Relaxed structures: ScCu2GaO4

In ScCu2GaO4, one Ga atom in 4 was replaced by Zn, Cd or Hg. All runs used one cell of 32 atoms, in which the atoms and the lattice relaxed.

Zn substituting for Ga in ScCu2GaO4 (P-3m1), 1 in 4, spin-polarized, relaxed in r2SCAN:
{"group": "P-3m1", "cell": {"a": 6.219, "c": 11.378}, "sites": [["Cu", "2d", "1/3", "2/3", 0.2525], ["Cu", "6i", 0.1759, 0.3519, 0.7453], ["Ga", "3f", 0, 0.5, 0.5], ["O", "2d", "1/3", "2/3", 0.0925], ["O", "2d", "1/3", "2/3", 0.4112], ["O", "6i", 0.1666, 0.3332, 0.9063], ["O", "6i", 0.1749, 0.3498, 0.5859], ["Sc", "1a", 0, 0, 0], ["Sc", "3e", 0, 0.5, 0], ["Zn", "1b", 0, 0, 0.5]]}

Zn substituting for Ga in ScCu2GaO4 (P-3m1), 1 in 4, spin-polarized, relaxed in PBEsol:
{"group": "P-3m1", "cell": {"a": 6.207, "c": 11.335}, "sites": [["Cu", "2d", "1/3", "2/3", 0.2519], ["Cu", "6i", 0.1781, 0.3562, 0.7461], ["Ga", "3f", 0, 0.5, 0.5], ["O", "2d", "1/3", "2/3", 0.0922], ["O", "2d", "1/3", "2/3", 0.4109], ["O", "6i", 0.1666, 0.3332, 0.9066], ["O", "6i", 0.1742, 0.3484, 0.5865], ["Sc", "1a", 0, 0, 0], ["Sc", "3e", 0, 0.5, 0], ["Zn", "1b", 0, 0, 0.5]]}

Zn substituting for Ga in ScCu2GaO4 (P-3m1), 1 in 4, spin-polarized, relaxed in r2SCAN+D3(BJ):
{"group": "P-3m1", "cell": {"a": 6.187, "c": 11.363}, "sites": [["Cu", "2d", "1/3", "2/3", 0.2526], ["Cu", "6i", 0.1756, 0.3512, 0.7453], ["Ga", "3f", 0, 0.5, 0.5], ["O", "2d", "1/3", "2/3", 0.0928], ["O", "2d", "1/3", "2/3", 0.4112], ["O", "6i", 0.1666, 0.3332, 0.906], ["O", "6i", 0.1747, 0.3495, 0.586], ["Sc", "1a", 0, 0, 0], ["Sc", "3e", 0, 0.5, 0], ["Zn", "1b", 0, 0, 0.5]]}

Cd substituting for Ga in ScCu2GaO4 (P-3m1), 1 in 4, spin-polarized, relaxed in r2SCAN:
{"group": "P-3m1", "cell": {"a": 6.306, "c": 11.372}, "sites": [["Cd", "1b", 0, 0, 0.5], ["Cu", "2d", "1/3", "2/3", 0.2508], ["Cu", "6i", 0.1837, 0.3673, 0.7474], ["Ga", "3f", 0, 0.5, 0.5], ["O", "2d", "1/3", "2/3", 0.0908], ["O", "2d", "1/3", "2/3", 0.4091], ["O", "6i", 0.1666, 0.3333, 0.9078], ["O", "6i", 0.184, 0.3679, 0.5879], ["Sc", "1a", 0, 0, 0], ["Sc", "3e", 0, 0.5, 0]]}

Cd substituting for Ga in ScCu2GaO4 (P-3m1), 1 in 4, spin-polarized, relaxed in PBEsol:
{"group": "P-3m1", "cell": {"a": 6.291, "c": 11.331}, "sites": [["Cd", "1b", 0, 0, 0.5], ["Cu", "2d", "1/3", "2/3", 0.2503], ["Cu", "6i", 0.1859, 0.3718, 0.7485], ["Ga", "3f", 0, 0.5, 0.5], ["O", "2d", "1/3", "2/3", 0.0906], ["O", "2d", "1/3", "2/3", 0.4092], ["O", "6i", 0.1666, 0.3331, 0.9082], ["O", "6i", 0.183, 0.3661, 0.5887], ["Sc", "1a", 0, 0, 0], ["Sc", "3e", 0, 0.5, 0]]}

Cd substituting for Ga in ScCu2GaO4 (P-3m1), 1 in 4, spin-polarized, relaxed in r2SCAN+D3(BJ):
{"group": "P-3m1", "cell": {"a": 6.275, "c": 11.357}, "sites": [["Cd", "1b", 0, 0, 0.5], ["Cu", "2d", "1/3", "2/3", 0.251], ["Cu", "6i", 0.1834, 0.3668, 0.7475], ["Ga", "3f", 0, 0.5, 0.5], ["O", "2d", "1/3", "2/3", 0.0911], ["O", "2d", "1/3", "2/3", 0.4092], ["O", "6i", 0.1666, 0.3332, 0.9076], ["O", "6i", 0.1839, 0.3677, 0.5881], ["Sc", "1a", 0, 0, 0], ["Sc", "3e", 0, 0.5, 0]]}

Hg substituting for Ga in ScCu2GaO4 (P-3m1), 1 in 4, spin-polarized, relaxed in r2SCAN:
{"group": "P-3m1", "cell": {"a": 6.331, "c": 11.379}, "sites": [["Cu", "2d", "1/3", "2/3", 0.2503], ["Cu", "6i", 0.1864, 0.3729, 0.7485], ["Ga", "3f", 0, 0.5, 0.5], ["Hg", "1b", 0, 0, 0.5], ["O", "2d", "1/3", "2/3", 0.0904], ["O", "2d", "1/3", "2/3", 0.4091], ["O", "6i", 0.1666, 0.3332, 0.9084], ["O", "6i", 0.1867, 0.3734, 0.5886], ["Sc", "1a", 0, 0, 0], ["Sc", "3e", 0, 0.5, 0]]}

Hg substituting for Ga in ScCu2GaO4 (P-3m1), 1 in 4, spin-polarized, relaxed in PBEsol:
{"group": "P-3m1", "cell": {"a": 6.316, "c": 11.337}, "sites": [["Cu", "2d", "1/3", "2/3", 0.2499], ["Cu", "6i", 0.1872, 0.3743, 0.7495], ["Ga", "3f", 0, 0.5, 0.5], ["Hg", "1b", 0, 0, 0.5], ["O", "2d", "1/3", "2/3", 0.0903], ["O", "2d", "1/3", "2/3", 0.4092], ["O", "6i", 0.1665, 0.333, 0.9088], ["O", "6i", 0.1858, 0.3717, 0.5895], ["Sc", "1a", 0, 0, 0], ["Sc", "3e", 0, 0.5, 0]]}

Hg substituting for Ga in ScCu2GaO4 (P-3m1), 1 in 4, spin-polarized, relaxed in r2SCAN+D3(BJ):
{"group": "P-3m1", "cell": {"a": 6.3, "c": 11.364}, "sites": [["Cu", "2d", "1/3", "2/3", 0.2505], ["Cu", "6i", 0.1861, 0.3721, 0.7485], ["Ga", "3f", 0, 0.5, 0.5], ["Hg", "1b", 0, 0, 0.5], ["O", "2d", "1/3", "2/3", 0.0907], ["O", "2d", "1/3", "2/3", 0.4092], ["O", "6i", 0.1665, 0.3331, 0.9082], ["O", "6i", 0.1866, 0.3732, 0.5889], ["Sc", "1a", 0, 0, 0], ["Sc", "3e", 0, 0.5, 0]]}
